Relaxed structures: ReRu3

Films of ReRu3 with (0001) faces were cut to different thicknesses. Each has the bulk's composition, and bare surfaces. The in-plane lattice was held at the bulk's, and all atoms relaxed.

The (0001) surface of ReRu3 (P63/mmc), 4.3 Å film, relaxed in PBE (GPAW):
8
Lattice="5.4642 0 0 -2.7321 4.7322 0 0 0 15.1631" pbc="T T F"
Ru 0 1.613 6.576
Re 2.732 1.577 6.6
Ru -1.335 3.926 6.576
Ru 1.335 3.926 6.576
Ru 1.397 0.806 8.587
Ru 4.068 0.806 8.587
Ru 2.732 3.119 8.587
Re 0 3.155 8.563

The (0001) surface of ReRu3 (P63/mmc), 6.5 Å film, relaxed in PBE (GPAW):
12
Lattice="5.4642 0 0 -2.7321 4.7322 0 0 0 17.3263" pbc="T T F"
Ru 0 1.59 6.58
Re 2.732 1.577 6.622
Ru -1.355 3.937 6.58
Ru 1.355 3.937 6.58
Ru 1.361 0.786 8.663
Ru 4.103 0.786 8.663
Re 0 3.155 8.663
Ru 2.732 3.16 8.663
Ru 0 1.59 10.746
Re 2.732 1.577 10.705
Ru -1.355 3.937 10.746
Ru 1.355 3.937 10.746

The (0001) surface of ReRu3 (P63/mmc), 8.7 Å film, relaxed in PBE (GPAW):
16
Lattice="5.4642 0 0 -2.7321 4.7322 0 0 0 19.4895" pbc="T T F"
Ru 0 1.593 6.56
Re 2.732 1.577 6.622
Ru -1.352 3.935 6.56
Ru 1.352 3.935 6.56
Ru 1.377 0.795 8.644
Ru 4.087 0.795 8.644
Ru 2.732 3.142 8.644
Re 0 3.155 8.614
Ru 0 1.59 10.846
Ru -1.355 3.937 10.846
Ru 1.355 3.937 10.846
Re 2.732 1.577 10.876
Ru 1.38 0.797 12.929
Ru 4.084 0.797 12.929
Ru 2.732 3.139 12.929
Re 0 3.155 12.867
